Relaxed structures: LaH2

Superlattices of LaH2 and LuH2 were built with (001) interfaces. Each has n planes of La and then n of Lu, and n was varied. Each stands free: its atoms and lattice relaxed, so the two kinds of layer share one in-plane lattice. The two pure crystals are given unstrained, in the same structure.

LaH2 (Fm-3m), relaxed in optPBE-vdW (VASP):
{"group": "Fm-3m", "cell": {"a": 5.674}, "sites": [["H", "8c", 0.25, 0.25, 0.25], ["La", "4a", 0, 0, 0]]}

LaH2 (Fm-3m), relaxed in LAK (VASP):
{"group": "Fm-3m", "cell": {"a": 5.736}, "sites": [["H", "8c", 0.25, 0.25, 0.25], ["La", "4a", 0, 0, 0]]}

LaLuH4 (P4/mmm), 1 + 1 superlattice, relaxed in PBEsol (our DFT code):
{"group": "P4/mmm", "cell": {"a": 3.663, "c": 5.464}, "sites": [["H", "4i", 0, 0.5, 0.2171], ["La", "1d", 0.5, 0.5, 0.5], ["Lu", "1a", 0, 0, 0]]}

LaLuH4 (P4/mmm), 1 + 1 superlattice, relaxed in optPBE-vdW (VASP):
{"group": "P4/mmm", "cell": {"a": 3.723, "c": 5.525}, "sites": [["H", "4i", 0, 0.5, 0.2169], ["La", "1d", 0.5, 0.5, 0.5], ["Lu", "1a", 0, 0, 0]]}

LaLuH4 (P4/mmm), 1 + 1 superlattice, relaxed in LAK (VASP):
{"group": "P4/mmm", "cell": {"a": 3.745, "c": 5.563}, "sites": [["H", "4i", 0, 0.5, 0.2133], ["La", "1d", 0.5, 0.5, 0.5], ["Lu", "1a", 0, 0, 0]]}

LaLuH4 (P4/nmm), 2 + 2 superlattice, relaxed in PBEsol (our DFT code):
{"group": "P4/nmm", "origin": 2, "cell": {"a": 3.668, "c": 10.888}, "sites": [["H", "2a", 0.25, 0.75, 0], ["H", "2b", 0.25, 0.75, 0.5], ["H", "4f", 0.25, 0.75, 0.2191], ["La", "2c", 0.25, 0.25, 0.6394], ["Lu", "2c", 0.25, 0.25, 0.1113]]}

LaLuH4 (P4/nmm), 2 + 2 superlattice, relaxed in optPBE-vdW (VASP):
{"group": "P4/nmm", "origin": 2, "cell": {"a": 3.731, "c": 10.996}, "sites": [["H", "2a", 0.25, 0.75, 0], ["H", "2b", 0.25, 0.75, 0.5], ["H", "4f", 0.25, 0.75, 0.2197], ["La", "2c", 0.25, 0.25, 0.6385], ["Lu", "2c", 0.25, 0.25, 0.1121]]}

LuH2 (Fm-3m), relaxed in optPBE-vdW (VASP):
{"group": "Fm-3m", "cell": {"a": 5.029}, "sites": [["H", "8c", 0.25, 0.25, 0.25], ["Lu", "4a", 0, 0, 0]]}

LuH2 (Fm-3m), relaxed in LAK (VASP):
{"group": "Fm-3m", "cell": {"a": 5.032}, "sites": [["H", "8c", 0.25, 0.25, 0.25], ["Lu", "4a", 0, 0, 0]]}
